Computed properties of Sc3As4 (I-43d)

This crystal was built from U3As4 (I-43d) by replacing U by Sc.

Method
The geometry is from PBEsol (our DFT code, 420 eV cutoff) under symmetry constraints. Single-point runs followed with the hybrid HSEsol (our DFT code). Values from the machine-learned potential PET-OMat-S and r2SCAN (VASP) follow a separate relaxation.

Computing times, on virtual CPUs of a shared AMD EPYC server
Method | k-points | One run
PBEsol (our DFT code) | 6×6×6 | 58 s on 1 CPU
r2SCAN (VASP) | 6×6×6 | not given
MS0 (VASP) | 6×6×6 | not given
HSEsol (our DFT code) | 6×6×6 | 86 s on 16 CPUs
PET-OMat-S | n/a | under 1 s on 1 CPU
One run is the wall time to compute the 14-atom cell from scratch, at fixed geometry with those k-points, plus any analysis of its bands, orbitals and charges, which differs between methods.

A machine-learned potential finds that this structure, once disturbed, distorts and gains at least 7 meV per atom. HSEsol tends to make a metal's bands too wide and its moments too large, so a GGA is often nearer to measurement. HSEsol is HSE06's screened hybrid on PBEsol in place of PBE. The density of states is a broadened average over interpolated bands, and can be 20% or more from the value at the Fermi level itself.

Structure
Cubic, I-43d (No. 220), with a = 8.073 Å
As 16c (0.079, 0.079, 0.079)
Sc 12a (0, 1/4, 0.375)

Stability
At 0 K, PET-OMat-S finds it unstable against strain.

Properties
Property | PBEsol | HSEsol | PET-OMat-S | r2SCAN
Formation energy (eV/atom) | −0.975 | n/a | −0.929 | −1.037
Volume per atom (Å³) | 18.79 | n/a | 19.57 | 19.56
Density of states within 0.4 eV of E_F (states/eV per atom) | 0.63 | 0.51 | n/a | 0.62

It has no band gap in PBEsol, and the states at the Fermi level are mainly As p and Sc d. It has none in HSEsol either.